Relaxed structures: NaCuTe

In NaCuTe, every Cu atom was replaced by Li, Ag, Cs or Au. Each began in the structure of NaCuTe, and the atoms and the lattice relaxed within its symmetry.

NaCuTe (P4/nmm), relaxed in PBE (VASP):
{"group": "P4/nmm", "origin": 2, "cell": {"a": 4.409, "c": 7.149}, "sites": [["Cu", "2b", 0.25, 0.75, 0.5], ["Na", "2c", 0.25, 0.25, 0.8245], ["Te", "2c", 0.25, 0.25, 0.2779]]}

NaCuTe (P4/nmm), relaxed in PBE+SOC (our DFT code):
{"group": "P4/nmm", "origin": 2, "cell": {"a": 4.408, "c": 7.148}, "sites": [["Cu", "2b", 0.25, 0.75, 0.5], ["Na", "2c", 0.25, 0.25, 0.8242], ["Te", "2c", 0.25, 0.25, 0.2779]]}

NaCuTe (P4/nmm), relaxed in r2SCAN (our DFT code):
{"group": "P4/nmm", "origin": 2, "cell": {"a": 4.364, "c": 7.099}, "sites": [["Cu", "2b", 0.25, 0.75, 0.5], ["Na", "2c", 0.25, 0.25, 0.8257], ["Te", "2c", 0.25, 0.25, 0.2779]]}

NaCuTe (P4/nmm), relaxed in LDA (SIESTA):
{"group": "P4/nmm", "origin": 2, "cell": {"a": 4.28, "c": 6.897}, "sites": [["Cu", "2b", 0.25, 0.75, 0.5], ["Na", "2c", 0.25, 0.25, 0.821], ["Te", "2c", 0.25, 0.25, 0.2718]]}

NaLiTe (P4/nmm), relaxed in PBE (VASP):
{"group": "P4/nmm", "origin": 2, "cell": {"a": 4.542, "c": 7.366}, "sites": [["Li", "2b", 0.25, 0.75, 0.5], ["Na", "2c", 0.25, 0.25, 0.8447], ["Te", "2c", 0.25, 0.25, 0.2748]]}

NaLiTe (P4/nmm), relaxed in PBE+SOC (our DFT code):
{"group": "P4/nmm", "origin": 2, "cell": {"a": 4.542, "c": 7.368}, "sites": [["Li", "2b", 0.25, 0.75, 0.5], ["Na", "2c", 0.25, 0.25, 0.8448], ["Te", "2c", 0.25, 0.25, 0.2749]]}

NaLiTe (P4/nmm), relaxed in LDA (SIESTA):
{"group": "P4/nmm", "origin": 2, "cell": {"a": 4.424, "c": 7.136}, "sites": [["Li", "2b", 0.25, 0.75, 0.5], ["Na", "2c", 0.25, 0.25, 0.8406], ["Te", "2c", 0.25, 0.25, 0.2718]]}

NaAgTe (P4/nmm), relaxed in PBE (VASP):
{"group": "P4/nmm", "origin": 2, "cell": {"a": 4.581, "c": 7.5}, "sites": [["Ag", "2b", 0.25, 0.75, 0.5], ["Na", "2c", 0.25, 0.25, 0.8255], ["Te", "2c", 0.25, 0.25, 0.2547]]}

NaAgTe (P4/nmm), relaxed in PBE+SOC (our DFT code):
{"group": "P4/nmm", "origin": 2, "cell": {"a": 4.58, "c": 7.506}, "sites": [["Ag", "2b", 0.25, 0.75, 0.5], ["Na", "2c", 0.25, 0.25, 0.8252], ["Te", "2c", 0.25, 0.25, 0.2544]]}

NaAgTe (P4/nmm), relaxed in r2SCAN (our DFT code):
{"group": "P4/nmm", "origin": 2, "cell": {"a": 4.524, "c": 7.515}, "sites": [["Ag", "2b", 0.25, 0.75, 0.5], ["Na", "2c", 0.25, 0.25, 0.8291], ["Te", "2c", 0.25, 0.25, 0.2536]]}

NaCsTe (P4/nmm), unstable to distortion according to a learned potential, relaxed in PBE (VASP):
{"group": "P4/nmm", "origin": 2, "cell": {"a": 5.449, "c": 9.273}, "sites": [["Cs", "2b", 0.25, 0.75, 0.5], ["Na", "2c", 0.25, 0.25, 0.9023], ["Te", "2c", 0.25, 0.25, 0.2247]]}

NaCsTe (P4/nmm), unstable to distortion according to a learned potential, relaxed in PBE+SOC (our DFT code):
{"group": "P4/nmm", "origin": 2, "cell": {"a": 5.442, "c": 9.267}, "sites": [["Cs", "2b", 0.25, 0.75, 0.5], ["Na", "2c", 0.25, 0.25, 0.9021], ["Te", "2c", 0.25, 0.25, 0.2247]]}

NaCsTe (P4/nmm), unstable to distortion according to a learned potential, relaxed in r2SCAN (our DFT code):
{"group": "P4/nmm", "origin": 2, "cell": {"a": 5.329, "c": 9.312}, "sites": [["Cs", "2b", 0.25, 0.75, 0.5], ["Na", "2c", 0.25, 0.25, 0.8996], ["Te", "2c", 0.25, 0.25, 0.2214]]}

NaCsTe (P4/nmm), unstable to distortion according to a learned potential, relaxed in LDA (SIESTA):
{"group": "P4/nmm", "origin": 2, "cell": {"a": 5.035, "c": 9.084}, "sites": [["Cs", "2b", 0.25, 0.75, 0.5], ["Na", "2c", 0.25, 0.25, 0.8905], ["Te", "2c", 0.25, 0.25, 0.2182]]}

NaAuTe (P4/nmm), unstable to distortion according to a learned potential, relaxed in PBE+SOC (our DFT code):
{"group": "P4/nmm", "origin": 2, "cell": {"a": 4.609, "c": 7.278}, "sites": [["Au", "2b", 0.25, 0.75, 0.5], ["Na", "2c", 0.25, 0.25, 0.8066], ["Te", "2c", 0.25, 0.25, 0.2532]]}

NaAuTe (P4/nmm), unstable to distortion according to a learned potential, relaxed in r2SCAN (our DFT code):
{"group": "P4/nmm", "origin": 2, "cell": {"a": 4.545, "c": 7.293}, "sites": [["Au", "2b", 0.25, 0.75, 0.5], ["Na", "2c", 0.25, 0.25, 0.8096], ["Te", "2c", 0.25, 0.25, 0.2506]]}

NaAuTe (P4/nmm), unstable to distortion according to a learned potential, relaxed in LDA (SIESTA):
{"group": "P4/nmm", "origin": 2, "cell": {"a": 4.44, "c": 7.114}, "sites": [["Au", "2b", 0.25, 0.75, 0.5], ["Na", "2c", 0.25, 0.25, 0.8033], ["Te", "2c", 0.25, 0.25, 0.2409]]}
